Cd5ZnS4Te2 (Cm)

This crystal was derived from Cd5ZnSe4Te2 (Cm; itself made from CdSe by substitution) by replacing Se by S.

We optimised the atoms and lattice with plane-wave HSE06 in our DFT code, keeping the symmetry. For comparison we relaxed it with r2SCAN (our DFT code) and the machine-learned potential PET-MAD-S 1.6+D3(BJ).

Computing times, on virtual CPUs of a shared Intel Xeon server
Method | k-points | One run
HSE06 (our DFT code) | 3×3×2 | 3.2 min on 2 CPUs
r2SCAN (our DFT code) | 6×6×3 | 4.8 min on 2 CPUs
GLLB-SC (GPAW) | 6×6×3 | not given
CAM-B3LYP (our DFT code) | 4×4×2 | 6 min on 4 CPUs
PET-MAD-S 1.6+D3(BJ) | n/a | under 1 s on 1 CPU
One run is the wall time to compute the 12-atom cell from scratch, at fixed geometry with those k-points, plus any analysis of its bands, orbitals and charges, which differs between methods. Semilocal runs correct the energies, forces and stresses of HSE06 (our DFT code) and CAM-B3LYP (our DFT code) for a coarse k-mesh, and a single run's time leaves them out.

Spin-orbit coupling is left out of the properties listed below, though the crystal holds Te. The formation energy's elemental references include the S8 molecule. The HSE06 k-mesh is coarse, which can put its gap about 0.1 eV off.

The crystal is monoclinic (Cm). Its primitive cell in extended XYZ format, in Å:
12
Lattice="0 -4.2768 0 -7.8781 2.1384 -0.0046 2.676 0 -9.8095" pbc="T T T"
Zn -2.715 -2.138 -5.586
S -6.782 -2.138 -3.328
S -0.647 -2.138 -6.678
S -1.352 -2.138 -0.652
S -4.905 0 -0.197
Cd -5.49 0 -2.715
Cd 0.561 0 -5.847
Cd -4.537 0 -8.911
Cd -0.966 -2.138 -9.261
Cd -1.121 0 -2.035
Te -3.024 0 -4.071
Te -4.809 -2.138 -7.171

Property | HSE06 | r2SCAN | PET-MAD-S 1.6+D3(BJ)
Band gap (eV) | 1.33 | 0.88 | n/a
Formation energy (eV/atom) | −0.709 | −0.722 | −0.742
Volume per atom (Å³) | 27.55 | 27.40 | 26.86
Bulk modulus (GPa) | n/a | n/a | 55

In HSE06 the gap is direct. CAM-B3LYP typically makes a semiconductor's gap 2.5 eV too wide. The hybrid CAM-B3LYP in our DFT code disagrees on the band gap, giving 3.77 eV. Local-orbital rev-vdW-DF2 in the program CP2K disagrees on the band gap, giving 0.23 eV.

At 0 K, HSE06 finds no imaginary vibration at the zone centre.